Crystal record: TlInCr4O9 (C2/m)

The starting structure is that of Tl2Ti4O9 (C2/m), with Ti replaced by Cr, and the Tl on one of its sites replaced by In.

VASP relaxed the atoms and the lattice in PBE+U, with PBE PAW potentials (O, Cr_pv, In_d, Tl_d), a 520 eV cutoff, Gaussian smearing of 0.05 eV, U = 3.7 eV on Cr d and 6×6×2 k-points along the computed cell's own vectors. r2SCAN was run once at that geometry, with no U, from the same starting spins. Its potential for Cr has the 3p shell in the core. The spins are collinear and spin–orbit coupling is left out, so no moment has an orbital part. An atom's moment is the part within a sphere round it, so the atoms' moments needn't add up to the cell's. In a test, such moments on V to Ni lay typically 0.2 to 0.4 μB from measured ordered moments. In a test, a search of spin orders like the one below ended with antiparallel spins for three in four known antiferromagnets, and with parallel ones for seven in eight ferromagnets.

Computing times, on virtual CPUs of a shared server
Method | k-points | Work | Runs | Total CPU time
PBE+U (VASP) | 6×6×2 | 1 cell of 30 atoms, relaxed | 9 | 15 h
r2SCAN (VASP) | 6×6×2 | 1 cell of 30 atoms, fixed geometry | 1 | 3.2 h
A total includes any relaxation, mostly from another method's geometry, and further runs for band edges, spin states, other properties or references, whose cells and meshes can differ.

A machine-learned potential finds that the relaxed structure, once disturbed, distorts and gains about 77 meV per atom or more. The atoms moved far, or the cell changed much in shape, as it relaxed. So its bonds may not be those of the starting structure. In a metal, r2SCAN tends to overstate moments. The PBE+U formation energy is against the pure elements, each relaxed by the same method but with no U on Cr. It includes the fitted corrections of Wang et al. (2021) that the Materials Project uses: −0.687 eV for each O and −1.999 eV for each Cr. In a test on known compounds, such values lay typically 0.05 eV per atom from measured enthalpies, and over 0.18 in one case of ten. It doesn't show whether the crystal is stable against other compounds.

Property | Method and value
Net spin moment of the 30-atom cell | PBE+U gives 22.00 μB, r2SCAN gives 22.00 μB
Formation energy | PBE+U gives −1.853 eV/atom
Volume | PBE+U gives 12.01 Å³ per atom

In PBE+U the state given has antiparallel spins that don't cancel, and no gap or one of under 0.1 eV. Its spins started with sizes of 4 μB on Cr. The crystal was first relaxed from a start with parallel spins, and two other patterns of signs were then tried at that geometry. The first state is the one given. The nearest other had antiparallel spins that don't cancel, with a net moment of 4.69 μB for this cell, and lay 16 meV per atom of Cr above it. An order that wasn't tried may lie lower. The relaxation kept the symmetry of the atoms and their starting spins. Any distortions of under 0.02 Å were then averaged out.

The crystal is monoclinic (C2/m). Its 30-atom cell in JSON:
{"lattice_angstrom": [[0.0, -3.842, 0.0], [-7.9199, 1.921, -0.2932], [2.5233, 0.0, -11.7511]], "species": ["O", "O", "O", "O", "O", "O", "O", "O", "O", "O", "O", "O", "O", "O", "O", "O", "O", "O", "Cr", "Cr", "Cr", "Cr", "Cr", "Cr", "Cr", "Cr", "In", "In", "Tl", "Tl"], "fractional": [[0.2168, 0.4336, 0.8074], [0.7832, 0.5664, 0.1926], [0.6769, 0.3538, 0.6549], [0.3231, 0.6462, 0.3451], [0.6228, 0.2455, 0.8874], [0.3772, 0.7545, 0.1126], [0.2663, 0.5326, 0.575], [0.7337, 0.4674, 0.425], [0.0501, 0.1002, 0.7052], [0.9499, 0.8998, 0.2948], [0.9889, 0.9778, 0.9053], [0.0111, 0.0222, 0.0947], [0.8985, 0.797, 0.5283], [0.1015, 0.203, 0.4717], [0.843, 0.6859, 0.7485], [0.157, 0.3141, 0.2515], [0.8324, 0.6647, 0.9612], [0.1676, 0.3353, 0.0388], [0.7402, 0.4804, 0.8212], [0.2598, 0.5196, 0.1788], [0.1545, 0.3091, 0.6366], [0.8455, 0.6909, 0.3634], [0.1029, 0.2059, 0.8702], [0.8971, 0.7941, 0.1298], [0.7906, 0.5812, 0.5926], [0.2094, 0.4188, 0.4074], [0.3949, 0.7898, 0.9186], [0.6051, 0.2102, 0.0814], [0.4645, 0.9289, 0.6419], [0.5355, 0.0711, 0.3581]]}

Spin moments in μB, in the same order of atoms:
PBE+U: −0.04 −0.04 −0.04 −0.04 −0.02 −0.02 −0.06 −0.06 −0.09 −0.09 −0.37 −0.37 −0.08 −0.08 −0.15 −0.15 −0.01 −0.01 2.92 2.92 2.90 2.90 2.85 2.85 2.86 2.86 0.06 0.06 −0.02 −0.02
r2SCAN: 0.00 0.00 −0.01 −0.01 0.01 0.01 −0.02 −0.02 −0.03 −0.03 −0.35 −0.35 −0.02 −0.02 −0.10 −0.10 0.01 0.01 2.84 2.84 2.80 2.80 2.72 2.72 2.73 2.73 0.08 0.08 0.03 0.03